Relaxed structures: Fe2Co

In Fe2Co, one Co atom in 9 was replaced by Ni or Ga. All runs used one cell of 27 atoms, in which the atoms and the lattice relaxed.

Ni substituting for Co in Fe2Co (P-3m1), 1 in 9, spin-polarized, relaxed in PBEsol:
{"group": "R-3m", "cell": {"a": 11.876, "c": 7.32}, "sites": [["Co", "6c", 0, 0, 0.3353], ["Co", "18f", 0, 0.3332, 0], ["Fe", "18h", 0.11, 0.555, 0.5564], ["Fe", "18h", 0.1106, 0.2213, 0.2234], ["Fe", "18h", 0.1108, 0.5554, 0.2235], ["Ni", "3a", 0, 0, 0]]}

Ni substituting for Co in Fe2Co (P-3m1), 1 in 9, spin-polarized, relaxed in r2SCAN:
{"group": "R-3m", "cell": {"a": 12.035, "c": 7.425}, "sites": [["Co", "6c", 0, 0, 0.3358], ["Co", "18f", 0, 0.3334, 0], ["Fe", "18h", 0.1101, 0.5551, 0.5593], ["Fe", "18h", 0.1106, 0.2213, 0.2262], ["Fe", "18h", 0.1107, 0.5553, 0.2258], ["Ni", "3a", 0, 0, 0]]}

Ga substituting for Co in Fe2Co (P-3m1), 1 in 9, spin-polarized, relaxed in PBEsol:
{"group": "R-3m", "cell": {"a": 11.902, "c": 7.312}, "sites": [["Co", "6c", 0, 0, 0.3383], ["Co", "18f", 0, 0.3341, 0], ["Fe", "18h", 0.107, 0.5535, 0.555], ["Fe", "18h", 0.1107, 0.5554, 0.2231], ["Fe", "18h", 0.1107, 0.2214, 0.2224], ["Ga", "3a", 0, 0, 0]]}

Ga substituting for Co in Fe2Co (P-3m1), 1 in 9, spin-polarized, relaxed in r2SCAN:
{"group": "R-3m", "cell": {"a": 12.056, "c": 7.425}, "sites": [["Co", "6c", 0, 0, 0.3395], ["Co", "18f", 0, 0.3338, 0], ["Fe", "18h", 0.1067, 0.5534, 0.5579], ["Fe", "18h", 0.1104, 0.2207, 0.225], ["Fe", "18h", 0.1104, 0.5552, 0.2254], ["Ga", "3a", 0, 0, 0]]}
